Relaxed structures: TlVF8

A uniaxial stress strained TlVF8 along [001]. Positive strain is tensile. Indices refer to the conventional cell of the ordered crystal (Amm2). The atoms and the rest of the lattice relaxed, so that the only stress is the imposed one.

TlVF8 (Amm2), -1% uniaxial strain along [001], relaxed in HSE06 (VASP):
{"group": "Amm2", "cell": {"a": 7.024, "b": 6.309, "c": 6.15}, "sites": [["F", "4c", 0.3083, 0, 0.8333], ["F", "4c", 0.3148, 0, 0.4248], ["F", "4d", 0, 0.2432, 0.1153], ["F", "4e", 0.5, 0.2307, 0.1438], ["Tl", "2a", 0, 0, 0.8619], ["V", "2b", 0.5, 0, 0.6035]]}

TlVF8 (Amm2), -1% uniaxial strain along [001], relaxed in PBEsol (VASP):
{"group": "Amm2", "cell": {"a": 6.985, "b": 6.289, "c": 6.147}, "sites": [["F", "4c", 0.3107, 0, 0.8385], ["F", "4c", 0.3111, 0, 0.4248], ["F", "4d", 0, 0.2417, 0.1133], ["F", "4e", 0.5, 0.2272, 0.1431], ["Tl", "2a", 0, 0, 0.8566], ["V", "2b", 0.5, 0, 0.6041]]}

TlVF8 (Amm2), -1% uniaxial strain along [001], relaxed in r2SCAN (VASP):
{"group": "Amm2", "cell": {"a": 6.939, "b": 6.263, "c": 6.126}, "sites": [["F", "4c", 0.3085, 0, 0.4216], ["F", "4c", 0.3122, 0, 0.8355], ["F", "4d", 0, 0.2416, 0.1221], ["F", "4e", 0.5, 0.2254, 0.1372], ["Tl", "2a", 0, 0, 0.8662], ["V", "2b", 0.5, 0, 0.6008]]}

TlVF8 (Amm2), +1% uniaxial strain along [001], relaxed in HSE06 (VASP):
{"group": "Amm2", "cell": {"a": 7.023, "b": 6.209, "c": 6.275}, "sites": [["F", "4c", 0.3082, 0, 0.8308], ["F", "4c", 0.3152, 0, 0.4295], ["F", "4d", 0, 0.2433, 0.1122], ["F", "4e", 0.5, 0.2265, 0.1452], ["Tl", "2a", 0, 0, 0.8594], ["V", "2b", 0.5, 0, 0.6051]]}

TlVF8 (Amm2), +1% uniaxial strain along [001], relaxed in PBEsol (VASP):
{"group": "Amm2", "cell": {"a": 6.982, "b": 6.189, "c": 6.271}, "sites": [["F", "4c", 0.3106, 0, 0.8357], ["F", "4c", 0.3116, 0, 0.4292], ["F", "4d", 0, 0.2417, 0.1108], ["F", "4e", 0.5, 0.2229, 0.1441], ["Tl", "2a", 0, 0, 0.8548], ["V", "2b", 0.5, 0, 0.6056]]}

TlVF8 (Amm2), +1% uniaxial strain along [001], relaxed in r2SCAN (VASP):
{"group": "Amm2", "cell": {"a": 6.933, "b": 6.163, "c": 6.25}, "sites": [["F", "4c", 0.309, 0, 0.4258], ["F", "4c", 0.3122, 0, 0.8326], ["F", "4d", 0, 0.2417, 0.12], ["F", "4e", 0.5, 0.221, 0.1379], ["Tl", "2a", 0, 0, 0.865], ["V", "2b", 0.5, 0, 0.6021]]}

TlVF8 (Amm2), +2% uniaxial strain along [001], relaxed in HSE06 (VASP):
{"group": "Amm2", "cell": {"a": 7.022, "b": 6.162, "c": 6.337}, "sites": [["F", "4c", 0.3081, 0, 0.8296], ["F", "4c", 0.3154, 0, 0.4318], ["F", "4d", 0, 0.2431, 0.1108], ["F", "4e", 0.5, 0.2245, 0.1458], ["Tl", "2a", 0, 0, 0.8581], ["V", "2b", 0.5, 0, 0.606]]}

TlVF8 (Amm2), +2% uniaxial strain along [001], relaxed in PBEsol (VASP):
{"group": "Amm2", "cell": {"a": 6.98, "b": 6.142, "c": 6.333}, "sites": [["F", "4c", 0.3106, 0, 0.8343], ["F", "4c", 0.3118, 0, 0.4312], ["F", "4d", 0, 0.2417, 0.1098], ["F", "4e", 0.5, 0.2209, 0.1446], ["Tl", "2a", 0, 0, 0.8542], ["V", "2b", 0.5, 0, 0.6061]]}

TlVF8 (Amm2), +2% uniaxial strain along [001], relaxed in r2SCAN (VASP):
{"group": "Amm2", "cell": {"a": 6.929, "b": 6.117, "c": 6.312}, "sites": [["F", "4c", 0.3092, 0, 0.4278], ["F", "4c", 0.3122, 0, 0.8313], ["F", "4d", 0, 0.2418, 0.119], ["F", "4e", 0.5, 0.219, 0.1384], ["Tl", "2a", 0, 0, 0.8644], ["V", "2b", 0.5, 0, 0.6027]]}

TlVF8 (Amm2), +2% uniaxial strain along [001], other dimensions held, relaxed in HSE06 (VASP):
{"group": "Amm2", "cell": {"a": 7.023, "b": 6.258, "c": 6.337}, "sites": [["F", "4c", 0.3076, 0, 0.8299], ["F", "4c", 0.316, 0, 0.4314], ["F", "4d", 0, 0.2434, 0.1098], ["F", "4e", 0.5, 0.2287, 0.1467], ["Tl", "2a", 0, 0, 0.8582], ["V", "2b", 0.5, 0, 0.6061]]}

TlVF8 (Amm2), +2% uniaxial strain along [001], other dimensions held, relaxed in PBEsol (VASP):
{"group": "Amm2", "cell": {"a": 6.983, "b": 6.238, "c": 6.333}, "sites": [["F", "4c", 0.3101, 0, 0.8346], ["F", "4c", 0.3125, 0, 0.4309], ["F", "4d", 0, 0.2425, 0.1088], ["F", "4e", 0.5, 0.2251, 0.1454], ["Tl", "2a", 0, 0, 0.8543], ["V", "2b", 0.5, 0, 0.6063]]}

TlVF8 (Amm2), +2% uniaxial strain along [001], other dimensions held, relaxed in r2SCAN (VASP):
{"group": "Amm2", "cell": {"a": 6.937, "b": 6.213, "c": 6.312}, "sites": [["F", "4c", 0.31, 0, 0.4278], ["F", "4c", 0.3117, 0, 0.832], ["F", "4d", 0, 0.2425, 0.1172], ["F", "4e", 0.5, 0.2231, 0.1395], ["Tl", "2a", 0, 0, 0.8636], ["V", "2b", 0.5, 0, 0.6033]]}
